Relaxed structures from a DFT study of As on Zn's site in ZnSe (F-43m)

They can include metastable forms and reference structures, such as a clean host or a free molecule. Learned potentials proposed many of the starting structures, and made any amorphous part.

A periodic cell (AsSe27Zn26, charge +2, net moment 1 μB), relaxed in DD-RSH-CAM:
54
Lattice="-8.4998 0 8.4998 0 8.4998 8.4998 -8.4998 8.4998 0" pbc="T T T"
Zn -2.886 2.891 0.086
Zn -5.609 5.616 0.054
Zn -5.661 2.85 2.833
Zn -2.842 5.668 2.841
Zn -2.9 0.081 2.902
Zn -0.084 2.894 2.891
Zn -8.434 5.619 2.88
Zn -5.622 8.43 2.872
Se -4.246 4.246 4.249
Se -7.087 7.086 4.263
Se -9.909 9.91 4.273
Zn -5.589 0.076 5.59
Zn -8.406 2.889 5.607
Zn -0.057 5.613 5.607
Zn -2.871 8.424 5.621
Zn -2.833 2.848 5.665
Zn -11.311 5.678 5.677
Zn -5.653 5.668 5.654
Zn -8.496 8.502 5.691
Zn -5.676 11.315 5.677
Se -7.083 4.272 7.086
Se -9.912 7.081 7.081
Se -4.261 7.086 7.089
Se -12.723 9.907 7.085
Se -7.081 9.912 7.083
Se -9.902 12.737 7.09
Zn -5.604 2.893 8.412
Zn -2.883 5.615 8.434
Zn -8.497 5.7 8.497
Zn -11.303 8.501 8.497
Zn -5.69 8.502 8.497
Zn -8.495 11.312 8.497
As -8.487 16.963 8.501
Se -9.908 4.273 9.911
Se -12.732 7.085 9.905
Se -7.078 7.081 9.913
Se -15.592 9.929 9.902
Se -9.908 9.91 9.91
Se -4.269 9.909 9.911
Se -12.746 12.738 9.932
Se -7.086 12.738 9.904
Se -9.963 15.569 9.96
Zn -5.677 5.679 11.312
Zn -8.496 8.501 11.302
Zn -11.313 11.316 11.315
Se -9.903 7.084 12.731
Se -12.742 9.919 12.748
Se -7.081 9.907 12.723
Se -15.558 12.738 12.743
Se -9.926 12.737 12.75
Se -12.742 15.549 12.745
Se -15.527 15.561 15.523
Se -9.889 9.912 15.604
Se -12.739 12.736 15.562

A periodic cell (AsSe27Zn26, charge +1), relaxed in DD-RSH-CAM:
54
Lattice="-8.4998 0 8.4998 0 8.4998 8.4998 -8.4998 8.4998 0" pbc="T T T"
Zn -2.854 2.857 0.072
Zn -5.683 2.887 2.817
Zn -5.656 8.473 2.843
Zn -2.928 0.071 2.925
Zn -0.067 2.872 2.865
Zn -8.514 5.642 2.876
Se -4.25 4.263 4.248
Se -7.102 7.092 4.245
Se -9.924 9.927 4.276
Zn -5.574 0.073 5.572
Zn -8.429 2.854 5.647
Zn -2.82 2.881 5.677
Zn -11.317 5.66 5.682
Zn -5.663 5.691 5.65
Zn -8.503 8.51 5.68
Zn -2.838 8.455 5.663
Zn -5.667 11.315 5.672
Se -7.081 4.277 7.08
Se -9.917 7.085 7.082
Se -4.257 7.086 7.097
Se -12.721 9.928 7.074
Se -7.089 9.919 7.088
Se -9.901 12.785 7.098
Zn -5.632 2.873 8.43
Zn -14.122 5.643 8.487
Zn -2.888 5.633 8.499
Zn -8.5 5.695 8.498
Zn -11.319 8.51 8.495
Zn -5.683 8.509 8.502
Zn -8.501 11.341 8.499
As -8.473 16.869 8.528
Se -9.918 4.278 9.919
Se -12.753 7.092 9.898
Se -7.082 7.084 9.917
Se -9.911 9.919 9.91
Se -4.281 9.928 9.926
Se -15.596 9.961 9.899
Se -12.769 12.713 9.934
Se -7.102 12.792 9.897
Se -10.098 15.534 10.074
Zn -11.348 5.692 11.337
Zn -5.682 5.664 11.318
Zn -8.498 8.51 11.316
Zn -11.328 11.315 11.333
Se -9.902 7.087 12.743
Se -7.074 9.928 12.719
Se -15.567 12.714 12.732
Se -12.741 9.894 12.759
Se -9.922 12.706 12.779
Se -12.749 15.529 12.752
Zn -8.5 5.637 14.114
Se -15.424 15.538 15.406
Se -9.866 9.903 15.636
Se -12.721 12.707 15.577

A periodic cell (AsSe27Zn26, net moment 1 μB), relaxed in DD-RSH-CAM:
54
Lattice="-8.4998 0 8.4998 0 8.4998 8.4998 -8.4998 8.4998 0" pbc="T T T"
As -8.07 7.956 0.427
Zn -5.706 2.912 2.794
Zn -0.077 2.879 2.823
Zn -2.961 0.106 2.881
Se -4.268 4.289 4.231
Se -7.113 7.111 4.234
Se -9.947 9.947 4.254
Zn -5.616 0.11 5.54
Zn -5.687 5.708 5.648
Zn -2.836 2.907 5.66
Zn -8.522 8.527 5.661
Se -7.113 4.276 7.047
Se -9.937 7.095 7.063
Se -4.27 7.114 7.067
Se -12.741 9.949 7.052
Se -7.104 9.938 7.072
Se -9.917 12.813 7.083
Zn -5.673 2.883 8.419
Zn -8.516 5.688 8.483
Zn -2.913 5.671 8.485
Zn -11.337 8.527 8.478
Zn -5.685 8.526 8.49
Zn -8.515 11.365 8.485
Se -9.95 4.275 9.887
Se -12.762 7.11 9.888
Se -7.102 7.099 9.898
Se -9.927 9.938 9.896
Se -4.295 9.978 9.889
Se -12.785 12.724 9.912
Se -7.121 12.821 9.878
Se -15.531 9.995 9.96
Se -10.149 15.505 10.111
Zn -11.347 5.707 11.314
Zn -5.7 5.673 11.301
Zn -8.509 8.526 11.316
Zn -11.347 11.338 11.336
Zn -14.132 8.514 11.366
Zn -8.548 14.148 11.386
Se -9.93 7.114 12.733
Se -7.11 9.978 12.706
Se -15.589 12.724 12.716
Se -12.776 15.561 12.726
Se -12.716 9.905 12.784
Se -9.929 12.701 12.791
Zn -8.512 5.673 14.092
Zn -11.259 8.56 14.242
Zn -14.164 11.337 14.153
Zn -8.561 11.272 14.234
Zn -11.347 14.166 14.152
Se -15.383 15.508 15.357
Se -12.708 12.701 15.57
Se -9.783 9.796 15.719
Zn -11.266 11.272 16.94
Zn -14.109 14.145 16.956

A periodic cell (AsSe27Zn26, charge -1), relaxed in DD-RSH-CAM:
54
Lattice="-8.4998 0 8.4998 0 8.4998 8.4998 -8.4998 8.4998 0" pbc="T T T"
Zn -2.797 2.817 0.082
Zn -5.714 2.909 2.839
Zn -8.537 5.676 2.975
Zn -11.409 8.64 3.053
Se -4.253 4.279 4.25
Se -7.061 7.132 4.258
Se -9.859 10.004 4.302
Zn -5.612 0.085 5.692
Zn -2.857 2.858 5.684
Zn -11.299 5.652 5.711
Zn -5.701 5.666 5.668
Zn -8.484 8.527 5.691
Zn -8.446 2.779 5.793
Se -4.317 7.135 7.043
Se -9.835 12.703 7.015
Se -7.042 4.245 7.137
Se -9.891 7.098 7.113
Se -7.054 9.933 7.121
Se -12.744 9.977 7.133
Zn -2.35 6.145 8.045
As -8.969 16.294 8.3
Zn -14.145 5.69 8.477
Zn -8.465 5.682 8.52
Zn -11.324 8.536 8.504
Zn -8.487 11.347 8.534
Zn -5.66 8.516 8.557
Zn -14.11 11.405 8.696
Se -15.626 9.926 9.789
Se -12.588 12.885 9.79
Se -9.889 4.267 9.949
Se -12.764 7.116 9.912
Se -9.906 9.934 9.945
Se -7.125 12.837 9.931
Se -7.052 7.079 9.966
Se -4.271 9.948 9.988
Se -10.32 15.382 10.375
Zn -14.243 8.617 11.247
Zn -11.34 5.706 11.316
Zn -8.494 8.508 11.349
Zn -16.887 11.306 11.268
Zn -11.373 11.44 11.289
Zn -14.015 14.138 11.277
Se -12.756 9.952 12.691
Se -15.481 12.721 12.67
Se -9.917 7.084 12.757
Se -7.075 9.935 12.764
Se -9.893 12.65 12.871
Se -12.762 15.569 12.859
Zn -16.941 14.087 14.04
Zn -11.395 8.535 14.113
Zn -14.138 11.337 14.168
Se -15.474 15.489 15.381
Se -9.941 9.816 15.64
Se -12.707 12.703 15.63

A periodic cell (AsSe27Zn26, charge -2, net moment 1 μB), relaxed in DD-RSH-CAM:
54
Lattice="-8.4998 0 8.4998 0 8.4998 8.4998 -8.4998 8.4998 0" pbc="T T T"
Zn -8.401 5.927 2.639
Zn -5.69 2.887 2.85
Zn -3.026 0.271 3.056
Se -4.237 4.291 4.25
Se -7.027 7.149 4.247
Se -9.878 10.026 4.294
Zn -5.728 0.1 5.747
Zn -2.849 2.883 5.705
Zn -5.669 5.689 5.683
Zn -8.495 8.521 5.652
Se -4.228 7.165 7.025
Se -9.862 12.739 7.043
Se -7.066 4.253 7.083
Se -9.911 7.098 7.064
Se -7.045 9.925 7.07
Se -12.756 9.974 7.12
Zn -2.476 6.066 8.301
Zn -11.205 2.805 8.422
Zn -8.466 5.694 8.482
Zn -11.33 8.527 8.487
Zn -5.624 8.522 8.518
Zn -8.475 11.339 8.49
Zn -14.23 11.327 8.637
As -8.821 15.692 8.902
Se -15.708 9.818 9.784
Se -12.706 12.785 9.782
Se -9.897 4.287 9.915
Se -12.753 7.104 9.904
Se -7.047 7.1 9.924
Se -9.899 9.93 9.914
Se -4.265 10.025 9.899
Se -7.043 12.75 9.883
Se -10.69 15.252 10.684
Zn -16.909 11.313 11.232
Zn -11.31 5.727 11.326
Zn -8.474 8.526 11.341
Zn -14.203 8.638 11.252
Zn -11.322 11.474 11.295
Zn -14.047 14.153 11.275
Se -12.692 9.955 12.691
Se -15.519 12.728 12.674
Se -9.794 12.752 12.731
Se -9.885 7.103 12.769
Se -7.097 9.973 12.765
Se -12.876 15.621 12.886
Zn -14.114 11.343 14.128
Zn -16.911 14.141 14.113
Zn -11.276 14.164 14.066
Zn -11.243 8.657 14.193
Zn -8.598 11.312 14.252
Se -12.657 12.722 15.543
Se -15.507 15.532 15.525
Se -9.764 9.801 15.722
Zn -14.097 14.144 16.932

A periodic cell (AsSe27Zn26, charge -3), relaxed in DD-RSH-CAM:
54
Lattice="-8.4998 0 8.4998 0 8.4998 8.4998 -8.4998 8.4998 0" pbc="T T T"
Zn -5.655 2.858 2.848
Zn -3.15 0.391 3.154
Se -4.224 4.291 4.237
Se -7.037 7.091 4.16
Se -9.836 10.051 4.249
Zn -8.467 8.494 5.562
Zn -2.834 2.855 5.664
Zn -5.648 5.751 5.662
Zn -5.946 0.064 5.958
Se -9.886 7.107 7.021
Se -6.991 9.869 7.007
Se -9.824 12.657 6.989
Se -7.034 4.272 7.051
Se -4.143 7.084 7.057
Se -12.758 9.96 7.092
Zn -11.192 2.85 8.373
Zn -8.434 5.712 8.45
Zn -8.421 11.288 8.434
Zn -11.326 8.514 8.457
Zn -5.549 8.492 8.479
Zn -10.969 14.32 8.455
Zn -14.171 11.353 8.601
As -9.23 15.783 9.233
Se -15.647 9.871 9.761
Se -4.241 10.057 9.847
Se -6.973 12.658 9.834
Se -12.648 12.777 9.801
Se -9.868 4.309 9.886
Se -12.745 7.088 9.874
Se -7.003 7.105 9.905
Se -9.868 9.899 9.883
Zn -8.431 14.335 10.974
Se -10.964 15.324 10.975
Zn -8.358 2.852 11.211
Zn -14.201 8.626 11.233
Zn -11.296 5.725 11.308
Zn -8.445 8.512 11.34
Zn -11.276 11.416 11.298
Zn -13.939 14.25 11.295
Se -12.663 9.914 12.693
Se -15.468 12.776 12.658
Se -9.771 12.776 12.662
Se -9.859 7.085 12.76
Se -7.08 9.96 12.773
Se -13.043 15.7 13.067
Zn -11.271 14.243 13.955
Zn -14.082 11.35 14.1
Zn -11.208 8.617 14.229
Zn -8.587 11.35 14.19
Zn -16.868 14.15 14.155
Se -12.64 12.777 15.486
Se -9.735 9.867 15.675
Se -15.752 15.57 15.764
Zn -14.141 14.154 16.88

A periodic cell (AsSe27Zn26, atomic moments summing to 0.6 μB), relaxed in r2SCAN:
54
Lattice="-8.4998 0 8.4998 0 8.4998 8.4998 -8.4998 8.4998 0" pbc="T T T"
Zn -2.833 2.883 0.079
Zn -5.66 2.903 2.841
Zn -8.488 5.672 2.903
Zn -2.883 0.1 2.954
Se -4.23 4.289 4.27
Se -7.074 7.109 4.266
Se -9.897 9.968 4.291
Zn -5.544 0.097 5.617
Zn -8.423 2.88 5.67
Zn -2.799 2.906 5.702
Zn -11.302 5.671 5.696
Zn -5.658 5.708 5.681
Zn -8.494 8.528 5.681
Se -7.054 4.272 7.109
Se -9.899 7.097 7.099
Se -4.24 7.103 7.109
Se -7.074 9.937 7.105
Se -12.707 9.967 7.104
Se -9.884 12.817 7.114
As -0.406 7.985 8.098
Zn -14.091 5.671 8.513
Zn -8.487 5.689 8.513
Zn -11.317 8.527 8.506
Zn -5.663 8.528 8.519
Zn -8.489 11.37 8.511
Zn -11.392 14.145 8.541
Zn -14.217 11.289 8.552
Se -15.667 9.849 9.83
Se -9.891 4.272 9.947
Se -12.73 7.11 9.928
Se -7.064 7.096 9.936
Se -9.893 9.936 9.927
Se -12.787 12.703 9.935
Se -7.078 12.805 9.92
Se -4.255 9.944 9.951
Se -10.131 15.487 10.151
Zn -11.316 5.708 11.346
Zn -8.48 8.528 11.338
Zn -14.227 8.558 11.271
Zn -16.948 11.289 11.282
Zn -11.335 11.338 11.345
Zn -14.155 14.169 11.346
Se -12.778 9.908 12.721
Se -7.049 9.942 12.747
Se -15.566 12.704 12.713
Se -9.89 7.105 12.763
Se -9.905 12.721 12.781
Se -12.723 15.565 12.774
Zn -11.369 8.51 14.133
Zn -16.954 14.149 14.111
Zn -14.154 11.338 14.164
Se -15.342 15.487 15.374
Se -9.988 10.011 15.517
Se -12.716 12.722 15.593
